Crystal record: SrInFeF6 (P3m1)

SrInFeF6 was derived from BaInVF6 (P3m1) by replacing V by Fe, then replacing Ba by Sr.

Method
Our DFT code relaxed the cell in HSE06, with our DFT code's soft PAW datasets, plane waves to 420 eV, Gaussian smearing of 0.02 eV, and energies, forces and stresses corrected to twice the k-points along each axis by r2SCAN's change. A copy was also relaxed with r2SCAN (our DFT code) and the machine-learned potential SevenNet-0.

Computing times, on virtual CPUs of a shared AMD EPYC server
Method | k-points | One run
HSE06 (our DFT code) | 4×4×4 | 83 s on 2 CPUs
r2SCAN (our DFT code) | 5×5×5 | 69 s on 1 CPU
r2SCAN+rVV10 (our DFT code) | 5×5×5 | 29 s on 1 CPU
SevenNet-0 | n/a | under 1 s on 1 CPU
PBEsol+DMFT (w2dynamics) | 8×8×8 | not given
One run is the wall time to compute the 9-atom cell from scratch, at fixed geometry with those k-points, plus any analysis of its bands, orbitals and charges, which differs between methods. Semilocal runs correct the energies, forces and stresses of HSE06 (our DFT code) for a coarse k-mesh, and a single run's time leaves them out. DMFT's k-points and times are for primitive cells, which can have fewer atoms, and one run covers its bands and all the iterations of its loop.

A machine-learned potential finds that this structure, once disturbed, distorts and gains at least 17 meV per atom. The HSE06 k-mesh is coarse, which can put its gap about 0.05 eV off. Bulk SrInFeF6 was computed with parallel spins. At its relaxed geometry under PBEsol, the lower of two antiparallel starts ends within 15 meV per magnetic atom, so the true order is left open.

Structure
data_SrInFeF6
_symmetry_space_group_name_H-M 'P3m1'
_symmetry_Int_Tables_number 156
_cell_length_a 5.752
_cell_length_b 5.752
_cell_length_c 4.546
_cell_angle_alpha 90
_cell_angle_beta 90
_cell_angle_gamma 120
loop_
_atom_site_label
_atom_site_fract_x
_atom_site_fract_y
_atom_site_fract_z
F1 0.5078 0.0155 0.9185
F2 0.3276 0.1638 0.4608
Fe1 0.6667 0.3333 0.6765
In1 0.3333 0.6667 0.4543
Sr1 0 0 0.028

Stability
At 0 K, HSE06 finds it unstable, with imaginary vibration at the zone centre (down to 103i cm⁻¹).

Properties
Property | Method and value
Band gap (eV) | HSE06 gives 2.24, r2SCAN gives 0.65
Formation energy (eV/atom) | HSE06 gives −2.847, r2SCAN gives −2.921
Spin moment per atom (μB) | HSE06 gives 0.56, r2SCAN gives 0.56
Volume per atom (Å³) | HSE06 gives 14.47, r2SCAN gives 13.81, SevenNet-0 gives 13.84

Local-orbital PBEsol in the program SIESTA disagrees on the band gap, giving 0.03 eV. Dynamical mean-field theory (PBEsol+DMFT in w2dynamics; U = 7.2 eV and J = 0.82 eV on Fe d; a static U of 12 eV on F p) describes the paramagnet at 600 K. Such results depend on U and J, and a gap is typically 0.6 eV off. The paramagnet is an insulator, whose states are 0% Fe d just below the gap and 98% just above. It has a gap of about 3.7 eV and unscreened d moments of up to 4.8 μB.